Pd5Se (C2/m)

The starting structure is a calculated one from the Alexandria database (agm005545674).

Structure relaxed by r2SCAN in our DFT code. Also run on that structure: the hybrid HSE06 (our DFT code). Relaxed separately: PBEsol (our DFT code) and the machine-learned potential SevenNet-0.

Computing times, on virtual CPUs of a shared AMD EPYC server
Method | k-points | One run
r2SCAN (our DFT code) | 10×10×8 | 2 min on 2 CPUs
r2SCAN (VASP) | 10×10×8 | not given
PBEsol (our DFT code) | 10×10×8 | 62 s on 1 CPU
r2SCAN+D3(BJ) (our DFT code) | 10×10×8 | 91 s on 1 CPU
HSE06 (our DFT code) | 10×10×8 | 56 s on 12 CPUs
HISS (our DFT code) | 10×10×8 | 64 s on 12 CPUs
SevenNet-0 | n/a | under 1 s on 1 CPU
One run is the wall time to compute the 6-atom cell from scratch, at fixed geometry with those k-points, plus any analysis of its bands, orbitals and charges, which differs between methods.

HSE06 tends to make a metal's bands too wide and its moments too large, so a GGA is often nearer to measurement. The density of states is a broadened average over interpolated bands, and can be 20% or more from the value at the Fermi level itself.

Formation energy (eV/atom): r2SCAN gives −0.104, PBEsol gives −0.112, SevenNet-0 gives −0.094
Volume per atom (Å³): r2SCAN gives 15.38, PBEsol gives 14.93, SevenNet-0 gives 15.91
Bulk modulus (GPa): PBEsol gives 177, SevenNet-0 gives 129
Density of states at E_F (states/eV per atom): r2SCAN gives 0.73, HSE06 gives 0.56, PBEsol gives 0.74
Shear modulus (GPa): PBEsol gives 43, SevenNet-0 gives 20
Debye temperature from elasticity (K): PBEsol gives 266, SevenNet-0 gives 183
Highest phonon at Γ (cm⁻¹): PBEsol gives 219, SevenNet-0 gives 208

It has no band gap in r2SCAN, and the states at the Fermi level are mainly Pd d. It has none in HSE06 or HISS either.

At 0 K, PBEsol finds no imaginary vibration at the zone centre, though SevenNet-0 finds it unstable, with imaginary vibration at the zone centre (down to 99i cm⁻¹).

data_Pd5Se
_symmetry_space_group_name_H-M 'C2/m'
_symmetry_Int_Tables_number 12
_cell_length_a 9.216
_cell_length_b 4.383
_cell_length_c 5.434
_cell_angle_alpha 90
_cell_angle_beta 122.74
_cell_angle_gamma 90
loop_
_atom_site_label
_atom_site_fract_x
_atom_site_fract_y
_atom_site_fract_z
Se1 0 0 0.5
Pd1 0 0 0
Pd2 0.3076 0 0.6737
Pd3 0.3586 0 0.2065